Relaxed structures: TaNb2N3

A uniaxial stress strained TaNb2N3 along [11-20]. Positive strain is tensile. The atoms and the rest of the lattice relaxed, so that the only stress is the imposed one.

TaNb2N3 (P-6m2), -2% uniaxial strain along [11-20], relaxed in PBEsol (VASP):
{"group": "Amm2", "cell": {"a": 8.609, "b": 2.872, "c": 5.108}, "sites": [["N", "2a", 0, 0, 0.6661], ["N", "4c", 0.3339, 0, 0.6661], ["Nb", "4c", 0.1664, 0, 0.334], ["Ta", "2b", 0.5, 0, 0.3338]]}

TaNb2N3 (P-6m2), -1% uniaxial strain along [11-20], relaxed in PBEsol (VASP):
{"group": "Amm2", "cell": {"a": 8.598, "b": 2.902, "c": 5.093}, "sites": [["N", "2a", 0, 0, 0.6664], ["N", "4c", 0.334, 0, 0.6663], ["Nb", "4c", 0.1664, 0, 0.3337], ["Ta", "2b", 0.5, 0, 0.3336]]}

TaNb2N3 (P-6m2), +1% uniaxial strain along [11-20], relaxed in PBEsol (VASP):
{"group": "Amm2", "cell": {"a": 8.577, "b": 2.96, "c": 5.06}, "sites": [["N", "2a", 0, 0, 0.333], ["N", "4c", 0.334, 0, 0.333], ["Nb", "4c", 0.1664, 0, 0.667], ["Ta", "2b", 0.5, 0, 0.6669]]}

TaNb2N3 (P-6m2), +2% uniaxial strain along [11-20], relaxed in PBEsol (VASP):
{"group": "Amm2", "cell": {"a": 8.566, "b": 2.99, "c": 5.044}, "sites": [["N", "2a", 0, 0, 0.3327], ["N", "4c", 0.334, 0, 0.3327], ["Nb", "4c", 0.1664, 0, 0.6673], ["Ta", "2b", 0.5, 0, 0.6672]]}

TaNb2N3 (P-6m2), +2% uniaxial strain along [11-20], other dimensions held, relaxed in PBEsol (VASP):
{"group": "Amm2", "cell": {"a": 8.587, "b": 2.99, "c": 5.077}, "sites": [["N", "2a", 0, 0, 0.3329], ["N", "4c", 0.3341, 0, 0.3329], ["Nb", "4c", 0.1664, 0, 0.6671], ["Ta", "2b", 0.5, 0, 0.667]]}
